Relaxed structures: TiMoMn4

One point defect at a time was put into TiMoMn4: Ti vacancy; Mn-on-Ti antisite; Ti-on-Mo antisite. The perfect cell has 24 atoms. Its lattice was held, and the atoms relaxed.

TiMoMn4 (F-43m), relaxed in SOGGA (VASP):
{"group": "F-43m", "cell": {"a": 6.603}, "sites": [["Mn", "16e", 0.1261, 0.1261, 0.6261], ["Mo", "4c", 0.25, 0.25, 0.25], ["Ti", "4a", 0, 0, 0]]}

A neutral Ti vacancy in TiMoMn4 (F-43m), 24-atom cell, relaxed in r2SCAN (our DFT code):
{"group": "P-43m", "cell": {"a": 6.647}, "sites": [["Mn", "4e", 0.3757, 0.3757, 0.6243], ["Mn", "12i", 0.1236, 0.1236, 0.6301], ["Mo", "4e", 0.238, 0.238, 0.238], ["Ti", "3c", 0, 0.5, 0.5]]}

A neutral Ti vacancy in TiMoMn4 (F-43m), 24-atom cell, relaxed in PBEsol (our DFT code):
{"group": "P-43m", "cell": {"a": 6.616}, "sites": [["Mn", "4e", 0.3757, 0.3757, 0.6243], ["Mn", "12i", 0.1238, 0.1238, 0.6302], ["Mo", "4e", 0.2395, 0.2395, 0.2395], ["Ti", "3c", 0, 0.5, 0.5]]}

A neutral Ti vacancy in TiMoMn4 (F-43m), 24-atom cell, relaxed in SOGGA (VASP):
{"group": "P-43m", "cell": {"a": 6.603}, "sites": [["Mn", "4e", 0.3756, 0.3756, 0.6244], ["Mn", "12i", 0.1239, 0.1239, 0.63], ["Mo", "4e", 0.2399, 0.2399, 0.2399], ["Ti", "3c", 0, 0.5, 0.5]]}

A neutral Mn-on-Ti antisite in TiMoMn4 (F-43m), 24-atom cell, spin-polarized, relaxed in r2SCAN (our DFT code):
{"group": "P-43m", "cell": {"a": 6.647}, "sites": [["Mn", "1a", 0, 0, 0], ["Mn", "4e", 0.3752, 0.3752, 0.6248], ["Mn", "12i", 0.1249, 0.1249, 0.6269], ["Mo", "4e", 0.2465, 0.2465, 0.2465], ["Ti", "3c", 0, 0.5, 0.5]]}

A neutral Mn-on-Ti antisite in TiMoMn4 (F-43m), 24-atom cell, spin-polarized, relaxed in PBEsol (our DFT code):
{"group": "P-43m", "cell": {"a": 6.616}, "sites": [["Mn", "1a", 0, 0, 0], ["Mn", "4e", 0.3742, 0.3742, 0.6258], ["Mn", "12i", 0.1241, 0.1241, 0.6296], ["Mo", "4e", 0.245, 0.245, 0.245], ["Ti", "3c", 0, 0.5, 0.5]]}

A neutral Mn-on-Ti antisite in TiMoMn4 (F-43m), 24-atom cell, spin-polarized, relaxed in SOGGA (VASP):
{"group": "P-43m", "cell": {"a": 6.603}, "sites": [["Mn", "1a", 0, 0, 0], ["Mn", "4e", 0.3742, 0.3742, 0.6258], ["Mn", "12i", 0.124, 0.124, 0.6294], ["Mo", "4e", 0.2452, 0.2452, 0.2452], ["Ti", "3c", 0, 0.5, 0.5]]}

A neutral Ti-on-Mo antisite in TiMoMn4 (F-43m), 24-atom cell, relaxed in r2SCAN (our DFT code):
{"group": "P-43m", "cell": {"a": 6.647}, "sites": [["Mn", "4e", 0.1236, 0.1236, 0.8764], ["Mn", "12i", 0.1251, 0.3757, 0.6243], ["Mo", "3d", 0, 0, 0.5], ["Ti", "1b", 0.5, 0.5, 0.5], ["Ti", "4e", 0.2489, 0.2489, 0.2489]]}

A neutral Ti-on-Mo antisite in TiMoMn4 (F-43m), 24-atom cell, relaxed in PBEsol (our DFT code):
{"group": "P-43m", "cell": {"a": 6.616}, "sites": [["Mn", "4e", 0.1238, 0.1238, 0.8762], ["Mn", "12i", 0.1247, 0.3756, 0.6244], ["Mo", "3d", 0, 0, 0.5], ["Ti", "1b", 0.5, 0.5, 0.5], ["Ti", "4e", 0.2491, 0.2491, 0.2491]]}

A neutral Ti-on-Mo antisite in TiMoMn4 (F-43m), 24-atom cell, relaxed in SOGGA (VASP):
{"group": "P-43m", "cell": {"a": 6.603}, "sites": [["Mn", "4e", 0.1239, 0.1239, 0.8761], ["Mn", "12i", 0.1247, 0.3756, 0.6244], ["Mo", "3d", 0, 0, 0.5], ["Ti", "1b", 0.5, 0.5, 0.5], ["Ti", "4e", 0.2491, 0.2491, 0.2491]]}
